Relaxed structures: PdIrCo4Pt2

In PdIrCo4Pt2, every Ir atom was replaced by Cu, Ru or Rh. Each began in the structure of PdIrCo4Pt2, and the atoms and the lattice relaxed within its symmetry.

PdIrCo4Pt2 (P2/m), spin-polarized, relaxed in PBEsol (VASP):
{"group": "P2/m", "cell": {"a": 4.603, "b": 2.648, "c": 8.575, "beta": 100.31}, "sites": [["Co", "2m", 0.244, 0, 0.2487], ["Co", "2n", 0.2443, 0.5, 0.7504], ["Ir", "1b", 0, 0.5, 0], ["Pd", "1c", 0, 0, 0.5], ["Pt", "1d", 0.5, 0, 0], ["Pt", "1h", 0.5, 0.5, 0.5]]}
